Relaxed structures: HfTi2C2

In HfTi2C2, every Hf atom was replaced by V or Ta. Each began in the structure of HfTi2C2, and the atoms and the lattice relaxed within its symmetry.

VTi2C2 (P63/mmc), held on the lattice of HfTi2C2, relaxed in PBEsol (VASP):
{"group": "P6_3/mmc", "cell": {"a": 3.135, "c": 15.446}, "sites": [["C", "4f", "1/3", "2/3", 0.0782], ["Ti", "4f", "1/3", "2/3", 0.6438], ["V", "2a", 0, 0, 0]]}
